Relaxed structures: Y4Se3O2

In Y4Se3O2, one Se atom in 9 (6-fold site) was replaced by P, S or Te. All runs used one cell of 27 atoms, in which the atoms and the lattice relaxed.

Y4Se3O2 (C2/m), relaxed in r2SCAN:
{"group": "C2/m", "cell": {"a": 12.71, "b": 3.869, "c": 8.726, "beta": 122.03}, "sites": [["O", "4i", 0.188, 0.5, 0.3695], ["Se", "2a", 0, 0, 0], ["Se", "4i", 0.1153, 0.5, 0.7217], ["Y", "4i", 0.1113, 0, 0.4016], ["Y", "4i", 0.1834, 0.5, 0.1058]]}

Y4Se3O2 (C2/m), relaxed in PBEsol:
{"group": "C2/m", "cell": {"a": 12.577, "b": 3.826, "c": 8.596, "beta": 121.77}, "sites": [["O", "4i", 0.1875, 0.5, 0.3691], ["Se", "2a", 0, 0, 0], ["Se", "4i", 0.1148, 0.5, 0.7189], ["Y", "4i", 0.1108, 0, 0.4029], ["Y", "4i", 0.1834, 0.5, 0.105]]}

Y4Se3O2 (C2/m), relaxed in HSE06:
{"group": "C2/m", "cell": {"a": 12.665, "b": 3.858, "c": 8.719, "beta": 122.1}, "sites": [["O", "4i", 0.1883, 0.5, 0.3692], ["Se", "2a", 0, 0, 0], ["Se", "4i", 0.1145, 0.5, 0.7216], ["Y", "4i", 0.1114, 0, 0.4006], ["Y", "4i", 0.1836, 0.5, 0.1062]]}

Y4Se3O2 (C2/m), relaxed in HSE12:
{"group": "C2/m", "cell": {"a": 12.65, "b": 3.853, "c": 8.713, "beta": 122.08}, "sites": [["O", "4i", 0.1884, 0.5, 0.3691], ["Se", "2a", 0, 0, 0], ["Se", "4i", 0.1144, 0.5, 0.7214], ["Y", "4i", 0.1114, 0, 0.4007], ["Y", "4i", 0.1835, 0.5, 0.106]]}

P substituting for Se (6-fold site) in Y4Se3O2 (C2/m), 1 in 9, relaxed in r2SCAN:
{"group": "C2/m", "cell": {"a": 12.687, "b": 11.701, "c": 8.836, "beta": 123.3}, "sites": [["O", "4i", 0.1914, 0.5, 0.3733], ["O", "8j", 0.1883, 0.1683, 0.3679], ["P", "2a", 0, 0, 0], ["Se", "4g", 0, 0.3353, 0], ["Se", "4i", 0.1143, 0.5, 0.7304], ["Se", "8j", 0.1157, 0.1707, 0.7276], ["Y", "4i", 0.1022, 0, 0.3768], ["Y", "4i", 0.1893, 0.5, 0.1187], ["Y", "8j", 0.1112, 0.3337, 0.3981], ["Y", "8j", 0.1783, 0.1611, 0.1059]]}

P substituting for Se (6-fold site) in Y4Se3O2 (C2/m), 1 in 9, relaxed in PBEsol:
{"group": "C2/m", "cell": {"a": 12.564, "b": 11.538, "c": 8.633, "beta": 122.51}, "sites": [["O", "4i", 0.1899, 0.5, 0.3729], ["O", "8j", 0.1868, 0.1681, 0.3676], ["P", "2a", 0, 0, 0], ["Se", "4g", 0, 0.3353, 0], ["Se", "4i", 0.1152, 0.5, 0.7244], ["Se", "8j", 0.116, 0.1706, 0.7211], ["Y", "4i", 0.103, 0, 0.383], ["Y", "4i", 0.188, 0.5, 0.1149], ["Y", "8j", 0.1117, 0.3338, 0.4031], ["Y", "8j", 0.1776, 0.162, 0.1028]]}

P substituting for Se (6-fold site) in Y4Se3O2 (C2/m), 1 in 9, relaxed in HSE06:
{"group": "C2/m", "cell": {"a": 12.653, "b": 11.663, "c": 8.834, "beta": 123.38}, "sites": [["O", "4i", 0.1918, 0.5, 0.3727], ["O", "8j", 0.1887, 0.1682, 0.3677], ["P", "2a", 0, 0, 0], ["Se", "4g", 0, 0.3353, 0], ["Se", "4i", 0.1135, 0.5, 0.7305], ["Se", "8j", 0.1149, 0.1707, 0.7275], ["Y", "4i", 0.1024, 0, 0.376], ["Y", "4i", 0.1897, 0.5, 0.1189], ["Y", "8j", 0.1115, 0.3338, 0.3971], ["Y", "8j", 0.1785, 0.1612, 0.1062]]}

S substituting for Se (6-fold site) in Y4Se3O2 (C2/m), 1 in 9, relaxed in r2SCAN:
{"group": "C2/m", "cell": {"a": 12.658, "b": 11.613, "c": 8.753, "beta": 122.66}, "sites": [["O", "4i", 0.1906, 0.5, 0.3726], ["O", "8j", 0.1866, 0.1671, 0.3675], ["S", "2a", 0, 0, 0], ["Se", "4g", 0, 0.3337, 0], ["Se", "4i", 0.1149, 0.5, 0.7247], ["Se", "8j", 0.1163, 0.1695, 0.7243], ["Y", "4i", 0.106, 0, 0.3894], ["Y", "4i", 0.1862, 0.5, 0.1107], ["Y", "8j", 0.1112, 0.3339, 0.401], ["Y", "8j", 0.1788, 0.1616, 0.1028]]}

S substituting for Se (6-fold site) in Y4Se3O2 (C2/m), 1 in 9, relaxed in PBEsol:
{"group": "C2/m", "cell": {"a": 12.534, "b": 11.471, "c": 8.602, "beta": 122.25}, "sites": [["O", "4i", 0.19, 0.5, 0.3722], ["O", "8j", 0.1858, 0.1671, 0.367], ["S", "2a", 0, 0, 0], ["Se", "4g", 0, 0.3339, 0], ["Se", "4i", 0.1151, 0.5, 0.7211], ["Se", "8j", 0.1161, 0.1696, 0.7203], ["Y", "4i", 0.1058, 0, 0.3921], ["Y", "4i", 0.1858, 0.5, 0.1092], ["Y", "8j", 0.1111, 0.3339, 0.4036], ["Y", "8j", 0.1785, 0.1621, 0.1012]]}

S substituting for Se (6-fold site) in Y4Se3O2 (C2/m), 1 in 9, relaxed in HSE06:
{"group": "C2/m", "cell": {"a": 12.617, "b": 11.576, "c": 8.748, "beta": 122.77}, "sites": [["O", "4i", 0.191, 0.5, 0.3723], ["O", "8j", 0.1869, 0.1671, 0.367], ["S", "2a", 0, 0, 0], ["Se", "4g", 0, 0.3339, 0], ["Se", "4i", 0.1144, 0.5, 0.7248], ["Se", "8j", 0.1154, 0.1695, 0.7242], ["Y", "4i", 0.106, 0, 0.3883], ["Y", "4i", 0.1865, 0.5, 0.1112], ["Y", "8j", 0.1113, 0.3339, 0.4], ["Y", "8j", 0.1791, 0.1619, 0.103]]}

Te substituting for Se (6-fold site) in Y4Se3O2 (C2/m), 1 in 9, relaxed in r2SCAN:
{"group": "C2/m", "cell": {"a": 12.794, "b": 11.645, "c": 8.721, "beta": 121.22}, "sites": [["O", "4i", 0.1848, 0.5, 0.3651], ["O", "8j", 0.1907, 0.1664, 0.3733], ["Se", "4g", 0, 0.3333, 0], ["Se", "4i", 0.1151, 0.5, 0.719], ["Se", "8j", 0.1137, 0.1634, 0.7192], ["Te", "2a", 0, 0, 0], ["Y", "4i", 0.1183, 0, 0.4159], ["Y", "4i", 0.1811, 0.5, 0.1011], ["Y", "8j", 0.1117, 0.3327, 0.4017], ["Y", "8j", 0.1899, 0.1733, 0.1118]]}

Te substituting for Se (6-fold site) in Y4Se3O2 (C2/m), 1 in 9, relaxed in PBEsol:
{"group": "C2/m", "cell": {"a": 12.646, "b": 11.523, "c": 8.602, "beta": 121.06}, "sites": [["O", "4i", 0.1841, 0.5, 0.3645], ["O", "8j", 0.1904, 0.1663, 0.3731], ["Se", "4g", 0, 0.333, 0], ["Se", "4i", 0.1143, 0.5, 0.7168], ["Se", "8j", 0.1129, 0.163, 0.718], ["Te", "2a", 0, 0, 0], ["Y", "4i", 0.1178, 0, 0.4168], ["Y", "4i", 0.1811, 0.5, 0.1007], ["Y", "8j", 0.1107, 0.3326, 0.4018], ["Y", "8j", 0.1903, 0.1731, 0.1121]]}

Te substituting for Se (6-fold site) in Y4Se3O2 (C2/m), 1 in 9, relaxed in HSE06:
{"group": "C2/m", "cell": {"a": 12.74, "b": 11.61, "c": 8.708, "beta": 121.22}, "sites": [["O", "4i", 0.185, 0.5, 0.3648], ["O", "8j", 0.1909, 0.1664, 0.3732], ["Se", "4g", 0, 0.3331, 0], ["Se", "4i", 0.1141, 0.5, 0.7185], ["Se", "8j", 0.1131, 0.1634, 0.7192], ["Te", "2a", 0, 0, 0], ["Y", "4i", 0.1184, 0, 0.4155], ["Y", "4i", 0.181, 0.5, 0.1012], ["Y", "8j", 0.1117, 0.3327, 0.401], ["Y", "8j", 0.19, 0.173, 0.1124]]}

Te substituting for Se (6-fold site) in Y4Se3O2 (C2/m), 1 in 9, relaxed in HSE12:
{"group": "C2/m", "cell": {"a": 12.724, "b": 11.595, "c": 8.699, "beta": 121.17}, "sites": [["O", "4i", 0.1851, 0.5, 0.3647], ["O", "8j", 0.1909, 0.1664, 0.3731], ["Se", "4g", 0, 0.3331, 0], ["Se", "4i", 0.114, 0.5, 0.718], ["Se", "8j", 0.1131, 0.1634, 0.7188], ["Te", "2a", 0, 0, 0], ["Y", "4i", 0.1184, 0, 0.4156], ["Y", "4i", 0.181, 0.5, 0.1009], ["Y", "8j", 0.1118, 0.3327, 0.4012], ["Y", "8j", 0.1898, 0.173, 0.1121]]}
